K6AuCuO2 (P-6m2)

K6AuCuO2 was modelled from Cs6AuCuO2 (P-6m2; itself made from Cs3AuO by substitution) by replacing Cs by K.

Structure relaxed by PBEsol in the program VASP. Also run on that structure: the hybrid r2SCAN0 (VASP). Relaxed separately: the machine-learned potential MACE-MPA-0.

Computing times, on virtual CPUs of a shared server
Method | k-points | One run
PBEsol (VASP) | 4×4×4 | 3.5 min on 1 CPU
r2SCAN0 (VASP) | 2×2×2 | 3.4 min on 4 CPUs
MACE-MPA-0 | n/a | under 1 s on 1 CPU
One run is the wall time to compute the 10-atom cell from scratch, at fixed geometry with those k-points, plus any analysis of its bands, orbitals and charges, which differs between methods.

The r2SCAN0 k-mesh misses a band edge, which was reached by a step of 0.09 eV along the PBEsol bands. In PBEsol, the conduction edge lies off the points of symmetry and was only roughly located, which at times puts the electron mass 10% or more off.

The crystal is hexagonal (P-6m2). Its primitive cell in fractional coordinates:
a, b, c = 7.227, 7.227, 6.679 Å; α, β, γ = 90°, 90°, 120°
O 0 0 0.7507
O 0 0 0.2493
Cu 0.6667 0.3333 0
K 0.1517 0.3034 0
K 0.8487 0.1513 0.5
K 0.3027 0.1513 0.5
K 0.6966 0.8483 0
K 0.1517 0.8483 0
K 0.8487 0.6973 0.5
Au 0.3333 0.6667 0.5

Band gap (eV): PBEsol gives 0.87, r2SCAN0 gives 2.60
Formation energy (eV/atom): PBEsol gives −0.512, MACE-MPA-0 gives −0.604
Volume per atom (Å³): PBEsol gives 30.21, MACE-MPA-0 gives 32.61
Harmonic-mean electron mass (m_e): PBEsol gives 0.764

In PBEsol the gap is indirect; the valence edge is mainly O p. In Quantum ESPRESSO, PBEsol gives a harmonic-mean electron mass of 0.681 m_e.

At 0 K, MACE-MPA-0 finds almost no stiffness against one strain.